Trigonal CuBiH4 from first principles

This crystal was derived from CuSbF4 (R-3m; itself made from HgF2 by substitution) by replacing Sb by Bi, then replacing F by H.

The geometry is from r2SCAN (VASP, 520 eV cutoff) under symmetry constraints. Values from PBE (VASP), the machine-learned potential PET-MAD-S 1.6 and MS2 (VASP) follow a separate relaxation.

Computing times, on virtual CPUs of a shared server
Method | k-points | One run
r2SCAN (VASP) | 13×13×13 | 4.5 min on 2 CPUs
PBE (VASP) | 13×13×13 | 3 min on 1 CPU
MS2 (VASP) | 13×13×13 | 3.1 min on 4 CPUs
PET-MAD-S 1.6 | n/a | under 1 s on 1 CPU
One run is the wall time to compute the 6-atom cell from scratch, at fixed geometry with those k-points, plus any analysis of its bands, orbitals and charges, which differs between methods.

An atom moved by 1.2 Å as the cell relaxed, so its bonds may not be those that it was built with. The cell's proportions changed by 46% as it relaxed. A machine-learned potential finds that this structure, once disturbed, distorts and gains at least 244 meV per atom. The density of states is a broadened average over interpolated bands, and can be 20% or more from the value at the Fermi level itself.

Trigonal, R-3m (No. 166, hexagonal axes), with a = 3.196 Å, c = 20.997 Å
H 6c (0, 0, 0.0762), 6c (0, 0, 0.3326)
Cu 3a (0, 0, 0)
Bi 3b (0, 0, 1/2)

At 0 K, PET-MAD-S 1.6 finds it unstable, with imaginary vibration at the zone centre (down to 292i cm⁻¹). In r2SCAN it is unstable against its elements.

Property | r2SCAN | PBE | PET-MAD-S 1.6 | MS2
Formation energy (eV/atom) | 0.607 | 0.575 | 0.603 | n/a
Volume per atom (Å³) | 10.32 | 10.54 | 10.26 | 10.05
Density of states at E_F (states/eV per atom) | 0.24 | 0.26 | n/a | 0.25

It has no band gap in r2SCAN, and the states at the Fermi level are mainly Bi p and Cu d.